Relaxed structures: Nb2Cr2CN

Films of Nb2Cr2CN with (110) faces were cut to different thicknesses. Each has the bulk's composition, and bare surfaces. The in-plane lattice was held at the bulk's, and all atoms relaxed.

The (110) surface of Nb2Cr2CN (P4mm), 4.3 Å film, relaxed in PBEsol (VASP) (doubtful):
12
Lattice="7.2145 0 0 0 4.2946 0 0 0 15.1464" pbc="T T F"
C 6.125 0 6.315
N 1.091 2.147 6.396
Nb 1.057 0 6.595
Nb 6.136 2.147 6.578
Cr 4.191 0 6.665
Cr 3.043 2.147 6.667
Cr 3.043 0 8.479
Cr 4.191 2.147 8.481
Nb 6.136 0 8.568
Nb 1.057 2.147 8.551
N 1.091 0 8.75
C 6.125 2.147 8.831
